Computed properties of CrTaTe4 (P-6m2)

CrTaTe4 was modelled from CrTaSe4 (P-6m2; itself made from MoSe2 by substitution) by replacing Se by Te.

Structure relaxed by rev-vdW-DF2 in the program VASP. Also run on that structure: r2SCAN (GPAW) and LDA (Quantum ESPRESSO).

Computing times, on virtual CPUs of a shared server
Method | k-points | One run
rev-vdW-DF2 (VASP) | 11×11×3 | not given
LDA (Quantum ESPRESSO) | 11×11×3 | 9.5 min on 2 CPUs
r2SCAN (GPAW) | 11×11×3 | not given
One run is the wall time to compute the 6-atom cell from scratch, at fixed geometry with those k-points, plus any analysis of its bands, orbitals and charges, which differs between methods.

The density of states is a broadened average over interpolated bands, and can be 20% or more from the value at the Fermi level itself. The spins were started parallel, and another order may lie lower.

The crystal is hexagonal (P-6m2). Its primitive cell in POSCAR format:
CrTaTe4
1.0
3.667 0 0
-1.8335 3.1757 0
0 0 13.5009
Cr Te Ta
1 4 1
Direct
0.6667 0.3333 0.5
0.3333 0.6667 0.6236
0.6667 0.3333 0.136
0.3333 0.6667 0.3764
0.6667 0.3333 0.864
0.3333 0.6667 0

Property | Method and value
Formation energy (eV/atom) | rev-vdW-DF2 gives −0.173
Spin moment per atom (μB) | rev-vdW-DF2 gives 0.34, r2SCAN gives 0.35, LDA gives 0.00
Volume per atom (Å³) | rev-vdW-DF2 gives 26.20
Density of states at E_F (states/eV per atom) | rev-vdW-DF2 gives 0.80, r2SCAN gives 0.73, LDA gives 0.66

It has no band gap in rev-vdW-DF2, and the states at the Fermi level are mainly Ta d, Cr d and Te p.